Magnetic moments of Cs4Fe2O5 (C2/c)

The starting structure is Materials Project mp-1191216.

VASP relaxed the atoms and the lattice in PBE+U, with PBE PAW potentials (O, Fe_pv, Cs_sv), a 520 eV cutoff, Gaussian smearing of 0.05 eV, U = 5.3 eV on Fe d and 4×4×3 k-points along the computed cell's own vectors. r2SCAN was run once at that geometry, with no U, from the same starting spins. The spins are collinear and spin–orbit coupling is left out, so no moment has an orbital part. An atom's moment is the part within a sphere round it, so the atoms' moments needn't add up to the cell's. In a test, such moments on V to Ni lay typically 0.2 to 0.4 μB from measured ordered moments. In a test, a search of spin orders like the one below ended with antiparallel spins for three in four known antiferromagnets, and with parallel ones for seven in eight ferromagnets.

Computing times, on virtual CPUs of a shared Intel Xeon server
Method | k-points | Work | Runs | Total CPU time
PBE+U (VASP) | 4×4×3 | 1 cell of 22 atoms, relaxed | 6 | 5 h
r2SCAN (VASP) | 4×4×3 | 1 cell of 22 atoms, fixed geometry | 1 | 1.8 h
A total includes any relaxation, mostly from another method's geometry, and further runs for band edges, spin states, other properties or references, whose cells and meshes can differ.

The PBE+U formation energy is against the pure elements, each relaxed by the same method but with no U on Fe. It includes the fitted corrections of Wang et al. (2021) that the Materials Project uses: −0.687 eV for each O and −2.256 eV for each Fe. In a test on known compounds, such values lay typically 0.05 eV per atom from measured enthalpies, and over 0.18 in one case of ten. It doesn't show whether the crystal is stable against other compounds.

The crystal is monoclinic (C2/c). Its 22-atom cell in POSCAR format:
Cs4Fe2O5
1.0
3.7966 -9.2103 0.0025
3.7966 9.2103 0.0025
-2.2577 0 7.4477
O Fe Cs
10 4 8
Direct
0.2725 0.9643 0.6415
0.0357 0.7275 0.8585
0.7275 0.0357 0.3585
0.9643 0.2725 0.1415
0.5 0 0
0 0.5 0.5
0.6424 0.8051 0.9705
0.1949 0.3576 0.5295
0.3576 0.1949 0.0295
0.8051 0.6424 0.4705
0.3078 0.9902 0.9004
0.0098 0.6922 0.5996
0.6922 0.0098 0.0996
0.9902 0.3078 0.4004
0.5315 0.4685 0.75
0.4685 0.5315 0.25
0.9827 0.0173 0.75
0.0173 0.9827 0.25
0.474 0.8318 0.6128
0.1682 0.526 0.8872
0.526 0.1682 0.3872
0.8318 0.474 0.1128

Spin moments in μB, in the same order of atoms:
PBE+U: 0.00 0.00 0.00 0.00 0.00 0.00 −0.20 0.20 0.20 −0.20 4.11 −4.11 −4.11 4.11 0.00 0.00 0.00 0.00 0.00 0.00 0.00 0.00
r2SCAN: 0.00 0.00 0.00 0.00 0.00 0.00 −0.25 0.25 0.25 −0.25 3.85 −3.85 −3.85 3.85 0.00 0.00 0.00 0.00 0.00 0.00 0.00 0.00

Property | Method and value
Net spin moment of the 22-atom cell | PBE+U gives 0.00 μB, r2SCAN gives 0.00 μB
Formation energy | PBE+U gives −1.664 eV/atom
Volume | PBE+U gives 23.68 Å³ per atom

In PBE+U the state given has antiparallel spins that cancel, and a gap at the computed k-points. Its spins started with sizes of 5 μB on Fe. The crystal was first relaxed from a start with parallel spins, and two other patterns of signs were then tried at that geometry. The lower lay 106 meV per atom of Fe below the first state, so it was relaxed in its turn and is the one given. The first had parallel spins, with a net moment of 20.00 μB for this cell. An order that wasn't tried may lie lower. The relaxation kept the symmetry of the atoms and their starting spins. Any distortions of under 0.02 Å were then averaged out.